Relaxed structures: Ti5Pd

A uniaxial stress strained Ti5Pd along [001]. Positive strain is tensile. The atoms and the rest of the lattice relaxed, so that the only stress is the imposed one.

Ti5Pd (P4/mmm), relaxed in PBEsol (VASP):
{"group": "P4/mmm", "cell": {"a": 2.886, "c": 11.593}, "sites": [["Pd", "1d", 0.5, 0.5, 0.5], ["Ti", "1a", 0, 0, 0], ["Ti", "2g", 0, 0, 0.3413], ["Ti", "2h", 0.5, 0.5, 0.1753]]}

Ti5Pd (P4/mmm), -0.8% uniaxial strain along [001], relaxed in r2SCAN (VASP):
{"group": "P4/mmm", "cell": {"a": 2.928, "c": 11.682}, "sites": [["Pd", "1d", 0.5, 0.5, 0.5], ["Ti", "1a", 0, 0, 0], ["Ti", "2g", 0, 0, 0.3428], ["Ti", "2h", 0.5, 0.5, 0.1769]]}

Ti5Pd (P4/mmm), -0.8% uniaxial strain along [001], relaxed in PBEsol (VASP):
{"group": "P4/mmm", "cell": {"a": 2.896, "c": 11.497}, "sites": [["Pd", "1d", 0.5, 0.5, 0.5], ["Ti", "1a", 0, 0, 0], ["Ti", "2g", 0, 0, 0.3414], ["Ti", "2h", 0.5, 0.5, 0.1754]]}

Ti5Pd (P4/mmm), +0.8% uniaxial strain along [001], relaxed in r2SCAN (VASP):
{"group": "P4/mmm", "cell": {"a": 2.91, "c": 11.871}, "sites": [["Pd", "1d", 0.5, 0.5, 0.5], ["Ti", "1a", 0, 0, 0], ["Ti", "2g", 0, 0, 0.3428], ["Ti", "2h", 0.5, 0.5, 0.177]]}

Ti5Pd (P4/mmm), +0.8% uniaxial strain along [001], relaxed in PBEsol (VASP):
{"group": "P4/mmm", "cell": {"a": 2.877, "c": 11.683}, "sites": [["Pd", "1d", 0.5, 0.5, 0.5], ["Ti", "1a", 0, 0, 0], ["Ti", "2g", 0, 0, 0.3414], ["Ti", "2h", 0.5, 0.5, 0.1753]]}

Ti5Pd (P4/mmm), +1.6% uniaxial strain along [001], relaxed in r2SCAN (VASP):
{"group": "P4/mmm", "cell": {"a": 2.901, "c": 11.965}, "sites": [["Pd", "1d", 0.5, 0.5, 0.5], ["Ti", "1a", 0, 0, 0], ["Ti", "2g", 0, 0, 0.343], ["Ti", "2h", 0.5, 0.5, 0.1772]]}

Ti5Pd (P4/mmm), +1.6% uniaxial strain along [001], relaxed in PBEsol (VASP):
{"group": "P4/mmm", "cell": {"a": 2.868, "c": 11.776}, "sites": [["Pd", "1d", 0.5, 0.5, 0.5], ["Ti", "1a", 0, 0, 0], ["Ti", "2g", 0, 0, 0.3415], ["Ti", "2h", 0.5, 0.5, 0.1753]]}

Ti5Pd (P4/mmm), +1.6% uniaxial strain along [001], other dimensions held, relaxed in r2SCAN (VASP):
{"group": "P4/mmm", "cell": {"a": 2.919, "c": 11.965}, "sites": [["Pd", "1d", 0.5, 0.5, 0.5], ["Ti", "1a", 0, 0, 0], ["Ti", "2g", 0, 0, 0.3432], ["Ti", "2h", 0.5, 0.5, 0.1775]]}

Ti5Pd (P4/mmm), +1.6% uniaxial strain along [001], other dimensions held, relaxed in PBEsol (VASP):
{"group": "P4/mmm", "cell": {"a": 2.886, "c": 11.776}, "sites": [["Pd", "1d", 0.5, 0.5, 0.5], ["Ti", "1a", 0, 0, 0], ["Ti", "2g", 0, 0, 0.3418], ["Ti", "2h", 0.5, 0.5, 0.1758]]}
